Relaxed structures: Nb5WMn4

Films of Nb5WMn4 with (110) faces were cut to different thicknesses. Each has the bulk's composition, and bare surfaces. The in-plane lattice was held at the bulk's, and all atoms relaxed.

The (110) surface of Nb5WMn4 (P4/mmm), 4.3 Å film, relaxed in r2SCAN:
20
Lattice="15.4962 0 0 0 4.37 0 0 0 15.1682" pbc="T T F"
Nb 5.93 2.185 6.405
Nb 9.566 2.185 6.405
Nb 0 2.185 6.523
Nb 2.984 2.185 6.507
Nb 12.512 2.185 6.507
Mn 1.52 0 6.76
Mn 4.581 0 6.785
Mn 10.915 0 6.785
Mn 13.977 0 6.76
W 7.748 0 6.859
W 7.748 2.185 8.31
Mn 1.52 2.185 8.409
Mn 4.581 2.185 8.383
Mn 10.915 2.185 8.383
Mn 13.977 2.185 8.409
Nb 0 0 8.645
Nb 2.984 0 8.661
Nb 12.512 0 8.661
Nb 5.93 0 8.764
Nb 9.566 0 8.764

The (110) surface of Nb5WMn4 (P4/mmm), 4.3 Å film, relaxed in PBEsol:
20
Lattice="15.3805 0 0 0 4.3365 0 0 0 15.1682" pbc="T T F"
Nb 5.916 2.168 6.404
Nb 9.464 2.168 6.404
Nb 0 2.168 6.536
Nb 2.971 2.168 6.512
Nb 12.409 2.168 6.512
Mn 1.512 0 6.764
Mn 4.561 0 6.793
W 7.69 0 6.833
Mn 10.819 0 6.793
Mn 13.869 0 6.764
W 7.69 2.168 8.335
Mn 1.512 2.168 8.404
Mn 4.561 2.168 8.375
Mn 10.819 2.168 8.375
Mn 13.869 2.168 8.404
Nb 0 0 8.632
Nb 2.971 0 8.657
Nb 12.409 0 8.657
Nb 5.916 0 8.764
Nb 9.464 0 8.764

The (110) surface of Nb5WMn4 (P4/mmm), 6.5 Å film, spin-polarized, relaxed in r2SCAN:
30
Lattice="15.4962 0 0 0 4.37 0 0 0 17.3365" pbc="T T F"
Nb 0 2.185 6.305
Nb 3.102 2.185 6.311
Nb 6.229 2.185 6.329
Nb 9.267 2.185 6.329
Nb 12.394 2.185 6.311
W 7.748 0 6.434
Mn 4.576 0 6.515
Mn 10.92 0 6.515
Mn 1.543 0 6.583
Mn 13.953 0 6.583
Nb 0 0 8.668
Nb 3.096 0 8.668
Nb 6.195 0 8.668
Nb 9.301 0 8.668
Nb 12.4 0 8.668
Mn 1.546 2.185 8.668
Mn 4.601 2.185 8.668
W 7.748 2.185 8.668
Mn 10.895 2.185 8.668
Mn 13.95 2.185 8.668
Mn 1.543 0 10.753
Mn 4.576 0 10.822
Mn 10.92 0 10.822
Mn 13.953 0 10.753
W 7.748 0 10.902
Nb 0 2.185 11.032
Nb 3.102 2.185 11.026
Nb 6.229 2.185 11.008
Nb 9.267 2.185 11.008
Nb 12.394 2.185 11.026

The (110) surface of Nb5WMn4 (P4/mmm), 6.5 Å film, spin-polarized, relaxed in PBEsol:
30
Lattice="15.3805 0 0 0 4.3365 0 0 0 17.3365" pbc="T T F"
Nb 6.081 2.168 6.427
Nb 9.3 2.168 6.427
W 7.69 0 6.477
Nb 0 2.168 6.499
Nb 3.037 2.168 6.486
Nb 12.343 2.168 6.486
Mn 1.524 0 6.69
Mn 4.531 0 6.652
Mn 10.849 0 6.652
Mn 13.857 0 6.69
Nb 0 0 8.668
Nb 3.032 0 8.668
Nb 6.076 0 8.668
Nb 9.304 0 8.668
Nb 12.349 0 8.668
Mn 1.506 2.168 8.668
Mn 4.523 2.168 8.668
W 7.69 2.168 8.668
Mn 10.858 2.168 8.668
Mn 13.875 2.168 8.668
Mn 1.524 0 10.646
Mn 13.857 0 10.646
Mn 4.531 0 10.684
Mn 10.849 0 10.684
Nb 0 2.168 10.838
W 7.69 0 10.86
Nb 3.037 2.168 10.85
Nb 6.081 2.168 10.909
Nb 9.3 2.168 10.909
Nb 12.343 2.168 10.85

The (110) surface of Nb5WMn4 (P4/mmm), 8.7 Å film, spin-polarized, relaxed in r2SCAN:
40
Lattice="15.4962 0 0 0 4.37 0 0 0 19.5047" pbc="T T F"
Nb 0 2.185 6.308
Nb 3.099 2.185 6.314
Nb 6.232 2.185 6.278
Nb 9.264 2.185 6.278
Nb 12.397 2.185 6.314
W 7.748 0 6.364
Mn 4.574 0 6.47
Mn 10.923 0 6.47
Mn 1.534 0 6.556
Mn 13.962 0 6.556
Nb 0 0 8.65
Nb 6.171 0 8.606
Nb 9.326 0 8.606
Mn 1.537 2.185 8.581
Mn 4.585 2.185 8.578
W 7.748 2.185 8.594
Mn 10.911 2.185 8.578
Mn 13.959 2.185 8.581
Nb 3.087 0 8.651
Nb 12.409 0 8.651
Mn 1.537 0 10.924
Mn 4.585 0 10.927
W 7.748 0 10.911
Mn 10.911 0 10.927
Mn 13.959 0 10.924
Nb 0 2.185 10.855
Nb 3.087 2.185 10.854
Nb 6.171 2.185 10.899
Nb 9.326 2.185 10.899
Nb 12.409 2.185 10.854
Mn 1.534 2.185 12.949
Mn 13.962 2.185 12.949
Mn 4.574 2.185 13.034
Mn 10.923 2.185 13.034
W 7.748 2.185 13.141
Nb 0 0 13.197
Nb 3.099 0 13.191
Nb 6.232 0 13.227
Nb 9.264 0 13.227
Nb 12.397 0 13.191
